Crystal record: Al5Cu4Ni (C2/m)

This crystal was derived from AlCu (C2/m) by replacing 20% of the Cu by Ni in an ordered pattern.

We optimised the atoms and lattice with plane-wave PBE, keeping the symmetry. For comparison we relaxed it with the machine-learned potential SevenNet-0.

Computing times, on virtual CPUs of a shared Intel Xeon (Granite Rapids) server
Method | k-points | One run
PBE | 8×8×8 | 3.1 min on 2 CPUs
r2SCAN | 8×8×8 | 6.5 min on 1 CPU
SevenNet-0 | n/a | under 1 s on 1 CPU
One run is the wall time to compute the 10-atom cell from scratch, at fixed geometry with those k-points, plus any analysis of its bands, orbitals and charges, which differs between methods.

The density of states is a broadened average over interpolated bands, and can be 20% or more from the value at the Fermi level itself. The properties listed below are for a state with no moment on Ni.

The crystal is monoclinic, C2/m (No. 12), with a = 12.012 Å, b = 4.053 Å, c = 6.841 Å, β = 123.7°. Its sites are Al 2d (0, 1/2, 1/2), 4i (0.1477, 0, 0.850), 4i (0.6175, 0, 0.222); Ni 2a (0, 0, 0); Cu 4i (0.2596, 0, 0.276), 4i (0.1141, 0, 0.449).

Formation energy (eV/atom): PBE gives −0.304, SevenNet-0 gives −0.317
Volume per atom (Å³): PBE gives 13.85, SevenNet-0 gives 13.74
Bulk modulus (GPa): SevenNet-0 gives 109
Density of states within 0.4 eV of E_F (states/eV per atom): PBE gives 0.25

It has no band gap in PBE. The force field EAM has no result, as it relaxes the crystal to another structure.

At 0 K, SevenNet-0 finds no imaginary vibration in a supercell of 80 atoms. Its PBE energy of mixing from AlCu and AlNi in the C2/m structure is −9 meV/atom.